Relaxed structures: CrFePt2

The Cr and Fe atoms of CrFePt2 were arranged in different patterns on the sites that they share. All patterns used one cell of 16 atoms with 8 of these sites, and the atoms and the lattice relaxed.

CrFePt2 (Pmm2), spin-polarized, not the ground state, relaxed in PBEsol (VASP) (doubtful):
{"group": "Pmm2", "cell": {"a": 2.65, "b": 4.265, "c": 4.662}, "sites": [["Cr", "1a", 0, 0, 0.9955], ["Fe", "1b", 0, 0.5, 0.313], ["Pt", "1c", 0.5, 0, 0.4801], ["Pt", "1d", 0.5, 0.5, 0.8315]]}

CrFePt2 (Pmmn), spin-polarized, relaxed in PBEsol (VASP) (doubtful):
{"group": "Pmmn", "origin": 2, "cell": {"a": 4.289, "b": 5.34, "c": 4.643}, "sites": [["Cr", "2a", 0.25, 0.25, 0.3368], ["Fe", "2b", 0.25, 0.75, 0.3367], ["Pt", "4e", 0.25, 0.5, 0.8215]]}

CrFePt2 (Pmma), spin-polarized, relaxed in PBEsol (VASP) (doubtful):
{"group": "Pmma", "cell": {"a": 4.263, "b": 5.308, "c": 4.648}, "sites": [["Cr", "2e", 0.25, 0, 0.1652], ["Fe", "2f", 0.25, 0.5, 0.1642], ["Pt", "4k", 0.25, 0.2484, 0.6793]]}
